Computed properties of CrTiWN3 (P3m1)

This crystal was modelled from CrTiNbN3 (P3m1; itself made from TiN by substitution) by replacing Nb by W.

Quantum ESPRESSO relaxed the cell in PBE, with GBRV 1.5 ultrasoft PBE pseudopotentials, cutoffs of 50 Ry for the orbitals and 400 Ry for the density, and Gaussian smearing of 0.1 eV. A copy was also relaxed with the machine-learned potential PET-OMat-S and PBEsol (VASP).

Computing times, on virtual CPUs of a shared server
Method | k-points | One run
PBE (Quantum ESPRESSO) | 12×12×2 | 6.7 min on 8 CPUs
PBEsol (VASP) | 12×12×2 | not given
r2SCAN (GPAW) | 12×12×2 | not given
PET-OMat-S | n/a | under 1 s on 1 CPU
One run is the wall time to compute the 12-atom cell from scratch, at fixed geometry with those k-points, plus any analysis of its bands, orbitals and charges, which differs between methods.

A machine-learned potential finds that this structure, once disturbed, distorts and gains at least 58 meV per atom. The properties listed below are for a state without spin. A further run found that under PBE a magnetic state lies lower, so the missing moment comes from the set-up and isn't that functional's prediction. The density of states is a broadened average over interpolated bands, and can be 20% or more from the value at the Fermi level itself.

Trigonal, P3m1 (No. 156), with a = 2.927 Å, c = 15.232 Å
N 1c (2/3, 1/3, 0.0826), 1a (0, 0, 0.2648), 1b (1/3, 2/3, 0.4232), 1c (2/3, 1/3, 0.5842), 1a (0, 0, 0.7373), 1b (1/3, 2/3, 0.8979)
Ti 1a (0, 0, 0.5037), 1c (2/3, 1/3, 0.8131)
Cr 1c (2/3, 1/3, 0.3599), 1b (1/3, 2/3, 0.6678)
W 1a (0, 0, 0.9865), 1b (1/3, 2/3, 0.1789)

Formation energy (eV/atom): PBE gives −0.621, PET-OMat-S gives −0.713, PBEsol gives −0.810
Volume per atom (Å³): PBE gives 9.42, PET-OMat-S gives 9.52, PBEsol gives 9.15
Bulk modulus (GPa): PET-OMat-S gives 274
Density of states within 0.4 eV of E_F (states/eV per atom): PBE gives 0.76, PBEsol gives 0.75

It has no band gap in PBE.

At 0 K, PET-OMat-S finds it unstable, with imaginary vibration in a supercell of 48 atoms (down to 254i cm⁻¹).